Relaxed structures: HfZr2TiSi4

In HfZr2TiSi4, one Zr atom in 8 (site 1 of 2) was replaced by Na, Sc or W. All runs used one cell of 32 atoms, in which the atoms and the lattice relaxed.

HfZr2TiSi4 (Pm), relaxed in r2SCAN:
{"group": "Pm", "cell": {"a": 5.226, "b": 3.747, "c": 6.864, "beta": 90.68}, "sites": [["Hf", "1a", 0.6254, 0, 0.3256], ["Si", "1a", 0.1464, 0, 0.4668], ["Si", "1a", 0.3614, 0, 0.9469], ["Si", "1b", 0.6331, 0.5, 0.0403], ["Si", "1b", 0.8602, 0.5, 0.5445], ["Ti", "1b", 0.3761, 0.5, 0.6754], ["Zr", "1a", 0.8716, 0, 0.8234], ["Zr", "1b", 0.1259, 0.5, 0.177]]}

Na substituting for Zr (site 1 of 2) in HfZr2TiSi4 (Pm), 1 in 8, relaxed in r2SCAN:
32
Lattice="-5.1836 0 -6.8662 5.3068 0 -6.9603 5.2452 -7.4523 -0.0471" pbc="T T T"
Zr 0.768 -1.849 -12.586
Hf 3.354 -3.724 -11.607
Si 0.846 -3.725 -10.605
Si 0.868 0 -10.59
Si 4.604 -5.594 -10.11
Si -0.641 -1.858 -10.063
Ti 2.081 -5.586 -9.194
Ti 7.292 -5.573 -9.217
Ti 2.047 -1.879 -9.17
Zr 4.634 -3.728 -8.185
Zr -0.611 -3.724 -8.138
Zr -0.601 0 -8.117
Si 1.945 -3.737 -7.291
Si 7.191 -3.715 -7.338
Si 1.952 0 -7.307
Si -3.24 0 -7.231
Si 3.383 -5.585 -6.662
Si 8.607 -5.586 -6.726
Si 3.362 -1.866 -6.679
Si -1.862 -1.867 -6.615
Zr 0.706 -5.604 -5.673
Zr 5.952 -5.589 -5.745
Zr 0.707 -1.863 -5.698
Hf 3.292 -3.728 -4.693
Hf -1.931 0 -4.658
Hf 3.312 0 -4.686
Si 0.785 -3.728 -3.691
Si 0.818 0 -3.697
Si 4.572 -5.592 -3.197
Si -0.673 -1.86 -3.15
Ti 2.019 -1.866 -2.281
Na -0.624 0 -1.187

Na substituting for Zr (site 1 of 2) in HfZr2TiSi4 (Pm), 1 in 8, relaxed in PBE:
32
Lattice="-5.2032 0 -6.8905 5.3172 0 -6.9776 5.2602 -7.4778 -0.0436" pbc="T T T"
Zr 0.763 -1.857 -12.622
Hf 3.358 -3.737 -11.642
Si 0.845 -3.738 -10.637
Si 0.868 0 -10.622
Si 4.604 -5.613 -10.134
Si -0.656 -1.865 -10.09
Ti 2.079 -5.605 -9.219
Ti 7.307 -5.591 -9.239
Ti 2.047 -1.887 -9.196
Zr -0.619 -3.736 -8.162
Zr 4.642 -3.741 -8.206
Zr -0.61 0 -8.143
Si 7.2 -3.728 -7.357
Si 1.94 -3.75 -7.314
Si -3.26 0 -7.257
Si 1.944 0 -7.329
Si 3.394 -5.604 -6.68
Si 8.633 -5.605 -6.741
Si 3.373 -1.873 -6.697
Si -1.866 -1.874 -6.637
Zr 5.966 -5.608 -5.758
Zr 0.706 -5.621 -5.688
Zr 0.706 -1.869 -5.714
Hf 3.301 -3.741 -4.708
Hf -1.937 0 -4.677
Hf 3.321 0 -4.701
Si 0.788 -3.74 -3.703
Si 0.823 0 -3.71
Si 4.575 -5.612 -3.199
Si -0.685 -1.866 -3.156
Ti 2.022 -1.872 -2.285
Na -0.625 0 -1.189

Sc substituting for Zr (site 1 of 2) in HfZr2TiSi4 (Pm), 1 in 8, relaxed in r2SCAN:
32
Lattice="-5.1844 0 -6.8379 5.2691 0 -6.9027 5.2268 -7.485 -0.0324" pbc="T T T"
Zr 0.736 -1.872 -12.521
Hf 3.336 -3.743 -11.525
Si 0.827 -3.743 -10.538
Si 0.83 0 -10.536
Si 4.558 -5.614 -10.03
Si -0.669 -1.871 -9.998
Ti 2.024 -5.611 -9.115
Ti 7.244 -5.609 -9.147
Ti 2.017 -1.876 -9.114
Zr -0.62 -3.739 -8.08
Zr 4.607 -3.746 -8.112
Zr -0.623 0 -8.076
Si 7.161 -3.745 -7.275
Si 1.934 -3.74 -7.243
Si -3.302 0 -7.216
Si 1.935 0 -7.25
Si 8.586 -5.622 -6.657
Si 3.349 -5.615 -6.615
Si -1.878 -1.87 -6.583
Si 3.359 -1.863 -6.624
Zr 0.694 -5.613 -5.651
Zr 5.919 -5.613 -5.689
Zr 0.692 -1.872 -5.656
Hf 3.293 -3.741 -4.655
Hf 3.294 0 -4.652
Hf -1.929 0 -4.625
Si 0.784 -3.742 -3.667
Si 0.787 0 -3.662
Si 4.519 -5.618 -3.152
Si -0.708 -1.867 -3.12
Ti 1.982 -1.874 -2.244
Sc -0.662 0 -1.21

W substituting for Zr (site 1 of 2) in HfZr2TiSi4 (Pm), 1 in 8, relaxed in r2SCAN:
32
Lattice="-5.1676 0 -6.7806 5.2221 0 -6.8223 5.1948 -7.4735 -0.0208" pbc="T T T"
Zr 0.694 -1.865 -12.414
Hf 3.302 -3.73 -11.401
Si 0.799 -3.754 -10.43
Si 0.784 0 -10.435
Si 4.516 -5.595 -9.914
Si -0.678 -1.878 -9.894
Ti 1.988 -5.602 -9.011
Ti 7.186 -5.606 -9.046
Ti 1.991 -1.868 -9.025
Zr -0.62 -3.739 -7.991
Zr 4.575 -3.735 -8.012
Zr -0.642 0 -8.004
Si 1.921 -3.724 -7.17
Si 7.116 -3.75 -7.191
Si -3.376 0 -7.192
Si 1.942 0 -7.205
Si 8.531 -5.637 -6.599
Si 3.336 -1.836 -6.578
Si 3.303 -5.615 -6.543
Si -1.892 -1.859 -6.522
Zr 0.667 -5.608 -5.613
Zr 5.886 -5.633 -5.615
Zr 0.691 -1.841 -5.594
Hf 3.275 -3.744 -4.599
Hf -1.947 0 -4.564
Hf 3.274 0 -4.598
Si 0.771 -3.72 -3.628
Si 0.767 0 -3.583
Si 4.478 -5.643 -3.064
Si -0.717 -1.83 -3.044
Ti 1.961 -1.872 -2.209
W -0.672 0 -1.207

W substituting for Zr (site 1 of 2) in HfZr2TiSi4 (Pm), 1 in 8, relaxed in PBE:
32
Lattice="-5.1866 0 -6.806 5.2355 0 -6.8434 5.211 -7.5019 -0.0187" pbc="T T T"
Zr 0.693 -1.872 -12.455
Hf 3.31 -3.745 -11.441
Si 0.802 -3.767 -10.466
Si 0.787 0 -10.471
Si 4.52 -5.617 -9.943
Si -0.691 -1.885 -9.924
Ti 7.203 -5.627 -9.073
Ti 1.992 -1.875 -9.054
Ti 1.99 -5.623 -9.04
Zr -0.627 -3.754 -8.019
Zr 4.584 -3.748 -8.038
Zr -0.649 0 -8.031
Si 7.129 -3.764 -7.214
Si 1.918 -3.738 -7.195
Si -3.392 0 -7.218
Si 1.935 0 -7.228
Si 8.559 -5.658 -6.616
Si 3.318 -5.635 -6.564
Si 3.348 -1.844 -6.597
Si -1.893 -1.867 -6.545
Zr 5.903 -5.653 -5.632
Zr 0.668 -5.63 -5.63
Zr 0.691 -1.849 -5.613
Hf 3.286 -3.757 -4.616
Hf -1.952 0 -4.584
Hf 3.284 0 -4.614
Si 0.778 -3.735 -3.642
Si 0.774 0 -3.6
Si 4.483 -5.663 -3.073
Si -0.728 -1.839 -3.054
Ti 1.966 -1.879 -2.215
W -0.675 0 -1.211
